Relaxed structures: Sc2In2AlGaN6

Biaxial strain was applied to Sc2In2AlGaN6 in the (010) plane. Positive strain is tensile. Indices refer to the conventional cell of the ordered crystal (Pm). The atoms and the rest of the lattice relaxed, so that the only stress is the imposed one.

Sc2In2AlGaN6 (Pm), -1% biaxial strain in the (010) plane, relaxed in PBE (VASP):
{"group": "Pm", "cell": {"a": 5.482, "b": 3.196, "c": 7.598, "beta": 90.19}, "sites": [["Al", "1a", 0.0823, 0, 0.6669], ["Ga", "1b", 0.9203, 0.5, 0.3336], ["In", "1a", 0.4156, 0, 0.3346], ["In", "1b", 0.5851, 0.5, 0.6682], ["N", "1a", 0.0739, 0, 0.1676], ["N", "1a", 0.3953, 0, 0.8329], ["N", "1a", 0.7806, 0, 0.4966], ["N", "1b", 0.2234, 0.5, 0.5122], ["N", "1b", 0.5943, 0.5, 0.162], ["N", "1b", 0.93, 0.5, 0.827], ["Sc", "1a", 0.7534, 0, 0.0002], ["Sc", "1b", 0.2458, 0.5, 0.9983]]}

Sc2In2AlGaN6 (Pm), -0.5% biaxial strain in the (010) plane, relaxed in PBE (VASP):
{"group": "Pm", "cell": {"a": 5.509, "b": 3.187, "c": 7.636, "beta": 90.19}, "sites": [["Al", "1a", 0.0822, 0, 0.6669], ["Ga", "1b", 0.9207, 0.5, 0.3339], ["In", "1a", 0.4155, 0, 0.3344], ["In", "1b", 0.5852, 0.5, 0.6683], ["N", "1a", 0.0735, 0, 0.1678], ["N", "1a", 0.3956, 0, 0.8331], ["N", "1a", 0.7805, 0, 0.4963], ["N", "1b", 0.2237, 0.5, 0.5125], ["N", "1b", 0.5936, 0.5, 0.1616], ["N", "1b", 0.9301, 0.5, 0.8267], ["Sc", "1a", 0.7535, 0, 0.0007], ["Sc", "1b", 0.2458, 0.5, 0.9978]]}

Sc2In2AlGaN6 (Pm), +0.5% biaxial strain in the (010) plane, relaxed in PBE (VASP):
{"group": "Pm", "cell": {"a": 5.565, "b": 3.17, "c": 7.713, "beta": 90.19}, "sites": [["Al", "1a", 0.0819, 0, 0.6669], ["Ga", "1b", 0.9222, 0.5, 0.3348], ["In", "1a", 0.4156, 0, 0.334], ["In", "1b", 0.5853, 0.5, 0.6686], ["N", "1a", 0.0728, 0, 0.1684], ["N", "1a", 0.3959, 0, 0.8334], ["N", "1a", 0.7804, 0, 0.4955], ["N", "1b", 0.2244, 0.5, 0.5132], ["N", "1b", 0.5917, 0.5, 0.1604], ["N", "1b", 0.9303, 0.5, 0.8261], ["Sc", "1a", 0.7537, 0, 0.0019], ["Sc", "1b", 0.2458, 0.5, 0.9968]]}

Sc2In2AlGaN6 (Pm), +1% biaxial strain in the (010) plane, relaxed in PBE (VASP):
{"group": "Pm", "cell": {"a": 5.592, "b": 3.162, "c": 7.751, "beta": 90.19}, "sites": [["Al", "1a", 0.0818, 0, 0.667], ["Ga", "1b", 0.9234, 0.5, 0.3354], ["In", "1a", 0.4158, 0, 0.3337], ["In", "1b", 0.5854, 0.5, 0.6688], ["N", "1a", 0.0724, 0, 0.1688], ["N", "1a", 0.396, 0, 0.8334], ["N", "1a", 0.7802, 0, 0.4951], ["N", "1b", 0.2246, 0.5, 0.5135], ["N", "1b", 0.5904, 0.5, 0.1596], ["N", "1b", 0.9304, 0.5, 0.8257], ["Sc", "1a", 0.7537, 0, 0.0026], ["Sc", "1b", 0.2459, 0.5, 0.9963]]}

Sc2In2AlGaN6 (Pm), +1% biaxial strain in the (010) plane, other dimensions held, relaxed in PBE (VASP):
{"group": "Pm", "cell": {"a": 5.592, "b": 3.178, "c": 7.751, "beta": 90.19}, "sites": [["Al", "1a", 0.0819, 0, 0.6669], ["Ga", "1b", 0.9231, 0.5, 0.3355], ["In", "1a", 0.4157, 0, 0.3336], ["In", "1b", 0.5854, 0.5, 0.6689], ["N", "1a", 0.0727, 0, 0.1684], ["N", "1a", 0.3956, 0, 0.8332], ["N", "1a", 0.7805, 0, 0.4954], ["N", "1b", 0.2246, 0.5, 0.5132], ["N", "1b", 0.5908, 0.5, 0.1599], ["N", "1b", 0.9301, 0.5, 0.8261], ["Sc", "1a", 0.7539, 0, 0.0028], ["Sc", "1b", 0.2457, 0.5, 0.9961]]}
